Relaxed structures: CrFe2Al

In CrFe2Al, a fraction x of the Al atoms was replaced by Ga. Every composition used one cell of 16 atoms with 4 of these sites, and the atoms and the lattice relaxed.

CrFe2Al (F-43m), spin-polarized, relaxed in optPBE-vdW (VASP) (doubtful):
{"group": "F-43m", "cell": {"a": 5.788}, "sites": [["Al", "4d", 0.25, 0.25, 0.75], ["Cr", "4b", 0, 0, 0.5], ["Fe", "4a", 0, 0, 0], ["Fe", "4c", 0.25, 0.25, 0.25]]}

Cr4Fe8Al3Ga (P-43m), spin-polarized, relaxed in PBEsol (VASP) (doubtful):
{"group": "P-43m", "cell": {"a": 5.696}, "sites": [["Al", "3d", 0, 0, 0.5], ["Cr", "4e", 0.2504, 0.2504, 0.2504], ["Fe", "1a", 0, 0, 0], ["Fe", "3c", 0, 0.5, 0.5], ["Fe", "4e", 0.25, 0.25, 0.75], ["Ga", "1b", 0.5, 0.5, 0.5]]}

Cr2Fe4AlGa (P-4m2), spin-polarized, relaxed in r2SCAN (VASP):
{"group": "P-4m2", "cell": {"a": 4.148, "c": 5.869}, "sites": [["Al", "1d", 0, 0, 0.5], ["Cr", "2g", 0, 0.5, 0.7505], ["Fe", "1a", 0, 0, 0], ["Fe", "1c", 0.5, 0.5, 0.5], ["Fe", "2g", 0, 0.5, 0.2503], ["Ga", "1b", 0.5, 0.5, 0]]}

Cr2Fe4AlGa (P-4m2), spin-polarized, relaxed in PBEsol (VASP) (doubtful):
{"group": "P-4m2", "cell": {"a": 4.03, "c": 5.703}, "sites": [["Al", "1d", 0, 0, 0.5], ["Cr", "2g", 0, 0.5, 0.7507], ["Fe", "1a", 0, 0, 0], ["Fe", "1c", 0.5, 0.5, 0.5], ["Fe", "2g", 0, 0.5, 0.2501], ["Ga", "1b", 0.5, 0.5, 0]]}

Cr2Fe4AlGa (P-4m2), spin-polarized, relaxed in optPBE-vdW (VASP) (doubtful):
{"group": "P-4m2", "cell": {"a": 4.102, "c": 5.807}, "sites": [["Al", "1d", 0, 0, 0.5], ["Cr", "2g", 0, 0.5, 0.7504], ["Fe", "1a", 0, 0, 0], ["Fe", "1c", 0.5, 0.5, 0.5], ["Fe", "2g", 0, 0.5, 0.2508], ["Ga", "1b", 0.5, 0.5, 0]]}

Cr4Fe8AlGa3 (P-43m), spin-polarized, relaxed in PBEsol (VASP) (doubtful):
{"group": "P-43m", "cell": {"a": 5.704}, "sites": [["Al", "1a", 0, 0, 0], ["Cr", "4e", 0.2503, 0.2503, 0.7497], ["Fe", "1b", 0.5, 0.5, 0.5], ["Fe", "3d", 0, 0, 0.5], ["Fe", "4e", 0.2499, 0.2499, 0.2499], ["Ga", "3c", 0, 0.5, 0.5]]}

Cr4Fe8AlGa3 (P-43m), spin-polarized, relaxed in optPBE-vdW (VASP) (doubtful):
{"group": "P-43m", "cell": {"a": 5.809}, "sites": [["Al", "1a", 0, 0, 0], ["Cr", "4e", 0.2502, 0.2502, 0.7498], ["Fe", "1b", 0.5, 0.5, 0.5], ["Fe", "3d", 0, 0, 0.5], ["Fe", "4e", 0.2496, 0.2496, 0.2496], ["Ga", "3c", 0, 0.5, 0.5]]}

CrFe2Ga (F-43m), spin-polarized, relaxed in r2SCAN (VASP):
{"group": "F-43m", "cell": {"a": 5.862}, "sites": [["Cr", "4b", 0, 0, 0.5], ["Fe", "4a", 0, 0, 0], ["Fe", "4c", 0.25, 0.25, 0.25], ["Ga", "4d", 0.25, 0.25, 0.75]]}

CrFe2Ga (F-43m), spin-polarized, relaxed in PBEsol (VASP) (doubtful):
{"group": "F-43m", "cell": {"a": 5.707}, "sites": [["Cr", "4b", 0, 0, 0.5], ["Fe", "4a", 0, 0, 0], ["Fe", "4c", 0.25, 0.25, 0.25], ["Ga", "4d", 0.25, 0.25, 0.75]]}
